Relaxed structures: Pd3Zn2In

A uniaxial stress strained Pd3Zn2In along [100]. Positive strain is tensile. The atoms and the rest of the lattice relaxed, so that the only stress is the imposed one.

Pd3Zn2In (P4/mmm), relaxed in PBEsol (VASP):
{"group": "P4/mmm", "cell": {"a": 3.01, "c": 9.838}, "sites": [["In", "1d", 0.5, 0.5, 0.5], ["Pd", "1a", 0, 0, 0], ["Pd", "2g", 0, 0, 0.3109], ["Zn", "2h", 0.5, 0.5, 0.1554]]}

Pd3Zn2In (P4/mmm), -1.2% uniaxial strain along [100], relaxed in r2SCAN (VASP):
{"group": "Pmmm", "cell": {"a": 2.998, "b": 3.063, "c": 9.902}, "sites": [["In", "1h", 0.5, 0.5, 0.5], ["Pd", "1a", 0, 0, 0], ["Pd", "2q", 0, 0, 0.3105], ["Zn", "2t", 0.5, 0.5, 0.1553]]}

Pd3Zn2In (P4/mmm), -1.2% uniaxial strain along [100], relaxed in PBEsol (VASP):
{"group": "Pmmm", "cell": {"a": 2.974, "b": 3.048, "c": 9.835}, "sites": [["In", "1h", 0.5, 0.5, 0.5], ["Pd", "1a", 0, 0, 0], ["Pd", "2q", 0, 0, 0.3109], ["Zn", "2t", 0.5, 0.5, 0.1555]]}

Pd3Zn2In (P4/mmm), -2.4% uniaxial strain along [100], relaxed in r2SCAN (VASP):
{"group": "Pmmm", "cell": {"a": 2.962, "b": 3.102, "c": 9.893}, "sites": [["In", "1h", 0.5, 0.5, 0.5], ["Pd", "1a", 0, 0, 0], ["Pd", "2q", 0, 0, 0.3102], ["Zn", "2t", 0.5, 0.5, 0.1549]]}

Pd3Zn2In (P4/mmm), -2.4% uniaxial strain along [100], relaxed in PBEsol (VASP):
{"group": "Pmmm", "cell": {"a": 2.938, "b": 3.092, "c": 9.81}, "sites": [["In", "1h", 0.5, 0.5, 0.5], ["Pd", "1a", 0, 0, 0], ["Pd", "2q", 0, 0, 0.3106], ["Zn", "2t", 0.5, 0.5, 0.1552]]}

Pd3Zn2In (P4/mmm), -3.6% uniaxial strain along [100], relaxed in r2SCAN (VASP):
{"group": "Pmmm", "cell": {"a": 2.925, "b": 3.146, "c": 9.858}, "sites": [["In", "1h", 0.5, 0.5, 0.5], ["Pd", "1a", 0, 0, 0], ["Pd", "2q", 0, 0, 0.3099], ["Zn", "2t", 0.5, 0.5, 0.1545]]}

Pd3Zn2In (P4/mmm), -3.6% uniaxial strain along [100], relaxed in PBEsol (VASP):
{"group": "Pmmm", "cell": {"a": 2.902, "b": 3.129, "c": 9.791}, "sites": [["In", "1h", 0.5, 0.5, 0.5], ["Pd", "1a", 0, 0, 0], ["Pd", "2q", 0, 0, 0.3104], ["Zn", "2t", 0.5, 0.5, 0.1549]]}

Pd3Zn2In (P4/mmm), -3.6% uniaxial strain along [100], other dimensions held, relaxed in r2SCAN (VASP):
{"group": "Pmmm", "cell": {"a": 2.925, "b": 3.034, "c": 9.881}, "sites": [["In", "1h", 0.5, 0.5, 0.5], ["Pd", "1a", 0, 0, 0], ["Pd", "2q", 0, 0, 0.3106], ["Zn", "2t", 0.5, 0.5, 0.1553]]}

Pd3Zn2In (P4/mmm), -3.6% uniaxial strain along [100], other dimensions held, relaxed in PBEsol (VASP):
{"group": "Pmmm", "cell": {"a": 2.902, "b": 3.01, "c": 9.837}, "sites": [["In", "1h", 0.5, 0.5, 0.5], ["Pd", "1a", 0, 0, 0], ["Pd", "2q", 0, 0, 0.3111], ["Zn", "2t", 0.5, 0.5, 0.1556]]}
